Relaxed structures: Ti3VFe4

In Ti3VFe4, one Fe atom in 16 (8-fold site) was replaced by Mn, Co or Mo. All runs used one cell of 32 atoms, in which the atoms and the lattice relaxed.

Ti3VFe4 (P4/mmm), spin-polarized, relaxed in r2SCAN (doubtful):
{"group": "P4/mmm", "cell": {"a": 2.981, "c": 11.984}, "sites": [["Fe", "2h", 0.5, 0.5, 0.1265], ["Fe", "2h", 0.5, 0.5, 0.3815], ["Ti", "1a", 0, 0, 0], ["Ti", "2g", 0, 0, 0.2497], ["V", "1b", 0, 0, 0.5]]}

Mn substituting for Fe (8-fold site) in Ti3VFe4 (P4/mmm), 1 in 16, spin-polarized, relaxed in r2SCAN (doubtful):
{"group": "I4mm", "cell": {"a": 5.953, "c": 23.949}, "sites": [["Fe", "2a", 0, 0, 0.0595], ["Fe", "2a", 0, 0, 0.1871], ["Fe", "2a", 0, 0, 0.4402], ["Fe", "2a", 0, 0, 0.5589], ["Fe", "2a", 0, 0, 0.6868], ["Fe", "2a", 0, 0, 0.8132], ["Fe", "2a", 0, 0, 0.9408], ["Fe", "4b", 0, 0.5, 0.0592], ["Fe", "4b", 0, 0.5, 0.1866], ["Fe", "4b", 0, 0.5, 0.3132], ["Fe", "4b", 0, 0.5, 0.4409], ["Mn", "2a", 0, 0, 0.3134], ["Ti", "8c", 0.2498, 0.2498, 0.8749], ["Ti", "8c", 0.25, 0.25, 0.1251], ["Ti", "8c", 0.25, 0.25, 0.7501], ["V", "8c", 0.25, 0.25, 0.5]]}

Mn substituting for Fe (8-fold site) in Ti3VFe4 (P4/mmm), 1 in 16, spin-polarized, relaxed in PBEsol:
{"group": "I4mm", "cell": {"a": 5.795, "c": 23.152}, "sites": [["Fe", "2a", 0, 0, 0.0593], ["Fe", "2a", 0, 0, 0.186], ["Fe", "2a", 0, 0, 0.4412], ["Fe", "2a", 0, 0, 0.5593], ["Fe", "2a", 0, 0, 0.6862], ["Fe", "2a", 0, 0, 0.8135], ["Fe", "2a", 0, 0, 0.941], ["Fe", "4b", 0, 0.5, 0.0593], ["Fe", "4b", 0, 0.5, 0.1862], ["Fe", "4b", 0, 0.5, 0.3135], ["Fe", "4b", 0, 0.5, 0.441], ["Mn", "2a", 0, 0, 0.3136], ["Ti", "8c", 0.2493, 0.2493, 0.3757], ["Ti", "8c", 0.2493, 0.2493, 0.2503], ["Ti", "8c", 0.2498, 0.2498, 0.624], ["V", "8c", 0.2498, 0.2498, 0]]}

Co substituting for Fe (8-fold site) in Ti3VFe4 (P4/mmm), 1 in 16, spin-polarized, relaxed in r2SCAN (doubtful):
{"group": "I4mm", "cell": {"a": 5.959, "c": 23.925}, "sites": [["Co", "2a", 0, 0, 0.313], ["Fe", "2a", 0, 0, 0.0592], ["Fe", "2a", 0, 0, 0.187], ["Fe", "2a", 0, 0, 0.4407], ["Fe", "2a", 0, 0, 0.5592], ["Fe", "2a", 0, 0, 0.6868], ["Fe", "2a", 0, 0, 0.8133], ["Fe", "2a", 0, 0, 0.9408], ["Fe", "4b", 0, 0.5, 0.0592], ["Fe", "4b", 0, 0.5, 0.1869], ["Fe", "4b", 0, 0.5, 0.3133], ["Fe", "4b", 0, 0.5, 0.4407], ["Ti", "8c", 0.2494, 0.2494, 0.7499], ["Ti", "8c", 0.2495, 0.2495, 0.8748], ["Ti", "8c", 0.2499, 0.2499, 0.1252], ["V", "8c", 0.2499, 0.2499, 0.5]]}

Co substituting for Fe (8-fold site) in Ti3VFe4 (P4/mmm), 1 in 16, spin-polarized, relaxed in PBEsol:
{"group": "I4mm", "cell": {"a": 5.79, "c": 23.215}, "sites": [["Co", "2a", 0, 0, 0.313], ["Fe", "2a", 0, 0, 0.0589], ["Fe", "2a", 0, 0, 0.1863], ["Fe", "2a", 0, 0, 0.4415], ["Fe", "2a", 0, 0, 0.5598], ["Fe", "2a", 0, 0, 0.6866], ["Fe", "2a", 0, 0, 0.8134], ["Fe", "2a", 0, 0, 0.9405], ["Fe", "4b", 0, 0.5, 0.0593], ["Fe", "4b", 0, 0.5, 0.1865], ["Fe", "4b", 0, 0.5, 0.3134], ["Fe", "4b", 0, 0.5, 0.4408], ["Ti", "8c", 0.2495, 0.2495, 0.7497], ["Ti", "8c", 0.2496, 0.2496, 0.8764], ["Ti", "8c", 0.2498, 0.2498, 0.1238], ["V", "8c", 0.2498, 0.2498, 0.5001]]}

Mo substituting for Fe (8-fold site) in Ti3VFe4 (P4/mmm), 1 in 16, spin-polarized, relaxed in r2SCAN (doubtful):
{"group": "I4mm", "cell": {"a": 5.984, "c": 24.051}, "sites": [["Fe", "2a", 0, 0, 0.0599], ["Fe", "2a", 0, 0, 0.1859], ["Fe", "2a", 0, 0, 0.4414], ["Fe", "2a", 0, 0, 0.5589], ["Fe", "2a", 0, 0, 0.6855], ["Fe", "2a", 0, 0, 0.813], ["Fe", "2a", 0, 0, 0.942], ["Fe", "4b", 0, 0.5, 0.0594], ["Fe", "4b", 0, 0.5, 0.1858], ["Fe", "4b", 0, 0.5, 0.3132], ["Fe", "4b", 0, 0.5, 0.4415], ["Mo", "2a", 0, 0, 0.3135], ["Ti", "8c", 0.247, 0.247, 0.876], ["Ti", "8c", 0.2476, 0.2476, 0.749], ["Ti", "8c", 0.2498, 0.2498, 0.1247], ["V", "8c", 0.2498, 0.2498, 0.5005]]}

Mo substituting for Fe (8-fold site) in Ti3VFe4 (P4/mmm), 1 in 16, spin-polarized, relaxed in PBEsol:
{"group": "I4mm", "cell": {"a": 5.824, "c": 23.252}, "sites": [["Fe", "2a", 0, 0, 0.0591], ["Fe", "2a", 0, 0, 0.1844], ["Fe", "2a", 0, 0, 0.4429], ["Fe", "2a", 0, 0, 0.5598], ["Fe", "2a", 0, 0, 0.6851], ["Fe", "2a", 0, 0, 0.8135], ["Fe", "2a", 0, 0, 0.9419], ["Fe", "4b", 0, 0.5, 0.0593], ["Fe", "4b", 0, 0.5, 0.1852], ["Fe", "4b", 0, 0.5, 0.3135], ["Fe", "4b", 0, 0.5, 0.4419], ["Mo", "2a", 0, 0, 0.3135], ["Ti", "8c", 0.2477, 0.2477, 0.8766], ["Ti", "8c", 0.248, 0.248, 0.7493], ["Ti", "8c", 0.2498, 0.2498, 0.1238], ["V", "8c", 0.2497, 0.2497, 0.5003]]}
